Crystal record: WRhNi4 (F-43m)

WRhNi4 was derived from WPdNi4 (F-43m) by replacing Pd by Rh.

Our DFT code relaxed the cell in r2SCAN, with our DFT code's soft PAW datasets, plane waves to 500 eV, Gaussian smearing of 0.1 eV. A copy was also relaxed with the hybrid HSE06 (our DFT code).

Computing times, on virtual CPUs of a shared Intel Xeon server
Method | k-points | One run
r2SCAN (our DFT code) | 10×10×10 | 79 s on 1 CPU
r2SCAN+rVV10 (VASP) | 10×10×10 | not given
mBEEF (VASP) | 10×10×10 | not given
HISS (our DFT code) | 8×8×8 | 87 s on 6 CPUs
HSE06 (our DFT code) | 8×8×8 | 92 s on 6 CPUs
One run is the wall time to compute the 6-atom cell from scratch, at fixed geometry with those k-points, plus any analysis of its bands, orbitals and charges, which differs between methods.

The properties listed below are for a state with no moment on Ni. The plasma energy is the unscreened one, from the bands' slopes on the Fermi surface, which was sampled on a fine grid of its own, and not on the k-mesh. It is not the plasmon's energy, which is shifted by transitions between bands. Among metals that have been measured, Drude fits to optical data mostly come within 10% of such values for simple and noble metals. They are up to about 40% lower for transition metals and their compounds, and lower still for strongly correlated ones. Spin-orbit coupling can matter with W: in tests on metals with 5d elements, it lowered the plasma energy by 5% typically and 17% at most. The resistivity is only the part that phonons cause in a perfect, ordered crystal, by the Boltzmann equation with harmonic phonons and no thermal expansion. In tests, half of 74 compounds measured 1.1 to 2 times r2SCAN's value, or 1.2 to 2.1 times PBEsol's, in part from their defects. A quarter measured more, carbides often several times as much, and a few about a third less than was computed. Spin-orbit coupling is left out, and can matter with W: in tests with Ta, W, Re, Ir and Pt, leaving it out put the resistivity 4 to 36% low. HSE06 tends to make a metal's bands too wide and its moments too large, so a GGA is often nearer to measurement.

The crystal is cubic (F-43m). Its primitive cell in POSCAR format:
WRhNi4
1.0
0 3.2653 3.2653
3.2653 0 3.2653
3.2653 3.2653 0
Ni Rh W
4 1 1
Direct
0.375 0.8751 0.375
0.375 0.375 0.8751
0.375 0.375 0.375
0.8751 0.375 0.375
0.75 0.75 0.75
0 0 0

At 0 K, r2SCAN finds no imaginary vibration in a supercell of 384 atoms, though the machine-learned potential SevenNet-0 finds it unstable, with imaginary vibration at the zone centre (down to 63i cm⁻¹).

Property | r2SCAN | HSE06
Formation energy (eV/atom) | −0.054 | 0.094
Volume per atom (Å³) | 11.61 | 11.51
Resistivity from phonons at 300 K (mean over directions), in μΩ cm | 31.7 | n/a
Drude plasma energy (mean over directions), in eV | 3.12 | n/a

It has no band gap in r2SCAN, and the states at the Fermi level are mainly Ni d. It has none in HISS or HSE06 either.